Relaxed structures: NiAl

In NiAl, one Al atom in 16 was replaced by Ge or Pb. All runs used one cell of 32 atoms, in which the atoms and the lattice relaxed.

Ge substituting for Al in NiAl (Pm-3m), 1 in 16, relaxed in PBEsol (VASP):
{"group": "Fm-3m", "cell": {"a": 11.455}, "sites": [["Al", "4a", 0, 0, 0], ["Al", "8c", 0.25, 0.25, 0.25], ["Al", "24d", 0, 0.25, 0.25], ["Al", "24e", 0, 0, 0.2475], ["Ge", "4b", 0, 0, 0.5], ["Ni", "32f", 0.124, 0.124, 0.376], ["Ni", "32f", 0.1252, 0.1252, 0.1252]]}

Pb substituting for Al in NiAl (Pm-3m), 1 in 16, relaxed in PBEsol (VASP):
{"group": "Fm-3m", "cell": {"a": 11.558}, "sites": [["Al", "4a", 0, 0, 0], ["Al", "8c", 0.25, 0.25, 0.25], ["Al", "24d", 0, 0.25, 0.25], ["Al", "24e", 0, 0, 0.245], ["Ni", "32f", 0.125, 0.125, 0.125], ["Ni", "32f", 0.1299, 0.1299, 0.3701], ["Pb", "4b", 0, 0, 0.5]]}
